Mg4IrCuGe2 (P-6m2)

This crystal was derived from Mg4IrPdGe2 (P-6m2) by replacing Pd by Cu.

Our DFT code relaxed the cell in r2SCAN, with our DFT code's soft PAW datasets, plane waves to 500 eV, Gaussian smearing of 0.1 eV. A copy was also relaxed with PBEsol (our DFT code), the machine-learned potential MACE-MPA-0 and optB88-vdW (VASP).

Computing times, on virtual CPUs of a shared AMD EPYC server
Method | k-points | One run
r2SCAN (our DFT code) | 10×10×4 | 78 s on 1 CPU
PBEsol (our DFT code) | 10×10×4 | 39 s on 1 CPU
optB88-vdW (VASP) | 10×10×4 | not given
r2SCAN+SOC (our DFT code) | 10×10×4 | 90 s on 2 CPUs
HSE06 (our DFT code) | 8×8×3 | 64 s on 4 CPUs
MACE-MPA-0 | n/a | under 1 s on 1 CPU
One run is the wall time to compute the 8-atom cell from scratch, at fixed geometry with those k-points, plus any analysis of its bands, orbitals and charges, which differs between methods.

The density of states is a broadened average over interpolated bands, and can be 20% or more from the value at the Fermi level itself.

data_Mg4IrCuGe2
_symmetry_space_group_name_H-M 'P-6m2'
_symmetry_Int_Tables_number 187
_cell_length_a 4.297
_cell_length_b 4.297
_cell_length_c 8.633
_cell_angle_alpha 90
_cell_angle_beta 90
_cell_angle_gamma 120
loop_
_atom_site_label
_atom_site_fract_x
_atom_site_fract_y
_atom_site_fract_z
Mg1 0.6667 0.3333 0.3275
Mg2 0 0 0.1594
Ge1 0.3333 0.6667 0
Ge2 0.3333 0.6667 0.5
Cu1 0 0 0.5
Ir1 0.6667 0.3333 0

Formation energy (eV/atom): r2SCAN gives −0.304, PBEsol gives −0.291, MACE-MPA-0 gives −0.275, optB88-vdW gives −0.304
Volume per atom (Å³): r2SCAN gives 17.25, PBEsol gives 17.12, MACE-MPA-0 gives 17.53, optB88-vdW gives 17.56
Bulk modulus (GPa): PBEsol gives 87, MACE-MPA-0 gives 79
Density of states at E_F (states/eV per atom): r2SCAN gives 0.22, PBEsol gives 0.27, optB88-vdW gives 0.29
Shear modulus (GPa): PBEsol gives 49, MACE-MPA-0 gives 41
Debye temperature from elasticity (K): PBEsol gives 367, MACE-MPA-0 gives 337
Highest phonon at Γ (cm⁻¹): PBEsol gives 324, MACE-MPA-0 gives 318

It has no band gap in r2SCAN. It has none in HSE06 either.

At 0 K, MACE-MPA-0 finds no imaginary vibration in a supercell of 32 atoms.